Relaxed structures: B2NP

In B2NP, every P atom was replaced by As or Sb. Each began in the structure of B2NP, and the atoms and the lattice relaxed within its symmetry.

B2NAs (Imm2), unstable to distortion according to a learned potential, relaxed in rVV10:
{"group": "Imm2", "cell": {"a": 2.855, "b": 27.535, "c": 5.675}, "sites": [["As", "2a", 0, 0, 0.3134], ["As", "2b", 0, 0.5, 0.3139], ["As", "4d", 0, 0.3613, 0.7522], ["B", "2a", 0, 0, 0.9986], ["B", "2b", 0, 0.5, 0.9982], ["B", "4d", 0, 0.122, 0.0236], ["B", "4d", 0, 0.2387, 0.7583], ["B", "4d", 0, 0.3792, 0.137], ["N", "4d", 0, 0.1217, 0.7588], ["N", "4d", 0, 0.263, 0.258]]}

B2NAs (Imm2), held on the lattice of B2NP, relaxed in rVV10:
{"group": "Imm2", "cell": {"a": 2.882, "b": 28.254, "c": 5.078}, "sites": [["As", "2a", 0, 0, 0.5748], ["As", "2b", 0, 0.5, 0.5744], ["As", "4d", 0, 0.3626, 0.2578], ["B", "2a", 0, 0, 0.9054], ["B", "2b", 0, 0.5, 0.9054], ["B", "4d", 0, 0.1185, 0.9777], ["B", "4d", 0, 0.2506, 0.2388], ["B", "4d", 0, 0.3839, 0.8862], ["N", "4d", 0, 0.1148, 0.2603], ["N", "4d", 0, 0.2505, 0.8993]]}
